Relaxed structures: MoCoGa

One point defect at a time was put into MoCoGa: Co vacancy; Ga vacancy; Mo-on-Ga antisite. The perfect cell has 27 atoms. Its lattice was held, and the atoms relaxed.

MoCoGa (I4mm), spin-polarized, relaxed in PBEsol:
{"group": "I4mm", "cell": {"a": 2.76, "c": 10.118}, "sites": [["Co", "2a", 0, 0, 0.3377], ["Ga", "2a", 0, 0, 0.6892], ["Mo", "2a", 0, 0, 0.9999]]}

A neutral Co vacancy in MoCoGa (I4mm), 27-atom cell, spin-polarized, relaxed in PBEsol:
{"group": "I4mm", "cell": {"a": 8.279, "c": 10.118}, "sites": [["Co", "8c", 0.1674, 0.1674, 0.1694], ["Co", "8d", 0, 0.3425, 0.6708], ["Ga", "2a", 0, 0, 0.0207], ["Ga", "8c", 0.1599, 0.1599, 0.5307], ["Ga", "8d", 0, 0.331, 0.0197], ["Mo", "2a", 0, 0, 0.3325], ["Mo", "8c", 0.1643, 0.1643, 0.8282], ["Mo", "8d", 0, 0.3314, 0.3352]]}

A neutral Co vacancy in MoCoGa (I4mm), 27-atom cell, spin-polarized, relaxed in r2SCAN (doubtful):
{"group": "I4mm", "cell": {"a": 8.397, "c": 10.024}, "sites": [["Co", "8c", 0.1713, 0.1713, 0.1679], ["Co", "8d", 0, 0.3405, 0.6704], ["Ga", "2a", 0, 0, 0.0239], ["Ga", "8c", 0.1588, 0.1588, 0.5298], ["Ga", "8d", 0, 0.332, 0.0208], ["Mo", "2a", 0, 0, 0.3287], ["Mo", "8c", 0.1646, 0.1646, 0.8303], ["Mo", "8d", 0, 0.3314, 0.335]]}

A neutral Ga vacancy in MoCoGa (I4mm), 27-atom cell, spin-polarized, relaxed in PBEsol:
{"group": "I4mm", "cell": {"a": 8.279, "c": 10.118}, "sites": [["Co", "2a", 0, 0, 0.3372], ["Co", "8c", 0.1658, 0.1658, 0.8399], ["Co", "8d", 0, 0.3357, 0.3346], ["Ga", "8c", 0.1683, 0.1683, 0.1891], ["Ga", "8d", 0, 0.3226, 0.6891], ["Mo", "2a", 0, 0, 0.001], ["Mo", "8c", 0.1656, 0.1656, 0.5001], ["Mo", "8d", 0, 0.3341, 0.0006]]}

A neutral Ga vacancy in MoCoGa (I4mm), 27-atom cell, spin-polarized, relaxed in r2SCAN (doubtful):
{"group": "I4mm", "cell": {"a": 8.397, "c": 10.024}, "sites": [["Co", "2a", 0, 0, 0.3424], ["Co", "8c", 0.1644, 0.1644, 0.8368], ["Co", "8d", 0, 0.3359, 0.335], ["Ga", "8c", 0.1672, 0.1672, 0.1917], ["Ga", "8d", 0, 0.3253, 0.6896], ["Mo", "2a", 0, 0, 0.0001], ["Mo", "8c", 0.1679, 0.1679, 0.4997], ["Mo", "8d", 0, 0.3322, 0.9994]]}

A neutral Mo-on-Ga antisite in MoCoGa (I4mm), 27-atom cell, spin-polarized, relaxed in PBEsol:
{"group": "I4mm", "cell": {"a": 8.279, "c": 10.118}, "sites": [["Co", "2a", 0, 0, 0.3296], ["Co", "8c", 0.1635, 0.1635, 0.8421], ["Co", "8d", 0, 0.3365, 0.3349], ["Ga", "8c", 0.1692, 0.1692, 0.1901], ["Ga", "8d", 0, 0.3286, 0.689], ["Mo", "2a", 0, 0, 0.0072], ["Mo", "2a", 0, 0, 0.6836], ["Mo", "8c", 0.1647, 0.1647, 0.496], ["Mo", "8d", 0, 0.3352, 0.0028]]}

A neutral Mo-on-Ga antisite in MoCoGa (I4mm), 27-atom cell, spin-polarized, relaxed in r2SCAN (doubtful):
{"group": "I4mm", "cell": {"a": 8.397, "c": 10.024}, "sites": [["Co", "2a", 0, 0, 0.3473], ["Co", "8c", 0.1639, 0.1639, 0.8334], ["Co", "8d", 0, 0.3345, 0.3376], ["Ga", "8c", 0.1635, 0.1635, 0.1944], ["Ga", "8d", 0, 0.3327, 0.6902], ["Mo", "2a", 0, 0, 0.6673], ["Mo", "2a", 0, 0, 0.9997], ["Mo", "8c", 0.1736, 0.1736, 0.4991], ["Mo", "8d", 0, 0.3319, 0.0019]]}
